Relaxed structures: Y2O3

One point defect at a time was put into Y2O3: O vacancy (4-fold site); O vacancy (6-fold site); Y interstitial. The perfect cell has 30 atoms. Its lattice was held, and the atoms relaxed.

A neutral O vacancy (6-fold site) in Y2O3 (P-3m1), 30-atom cell, relaxed in PBEsol (Quantum ESPRESSO):
{"group": "P-31m", "cell": {"a": 6.3, "c": 11.57}, "sites": [["O", "1b", 0, 0, 0.5], ["O", "2c", "1/3", "2/3", 0], ["O", "2d", "1/3", "2/3", 0.5], ["O", "6k", 0, 0.3265, 0.1779], ["O", "6k", 0, 0.3362, 0.6749], ["Y", "6k", 0, 0.332, 0.3768], ["Y", "6k", 0, 0.341, 0.8734]]}

A neutral Y interstitial in Y2O3 (P-3m1), 30-atom cell, spin-polarized, relaxed in PBEsol (Quantum ESPRESSO):
{"group": "P-31m", "cell": {"a": 6.3, "c": 11.57}, "sites": [["O", "2e", 0, 0, 0.2416], ["O", "4h", "1/3", "2/3", 0.2438], ["O", "6k", 0, 0.3176, 0.4212], ["O", "6k", 0, 0.3353, 0.9272], ["Y", "1b", 0, 0, 0.5], ["Y", "6k", 0, 0.3284, 0.1231], ["Y", "6k", 0, 0.3677, 0.6417]]}
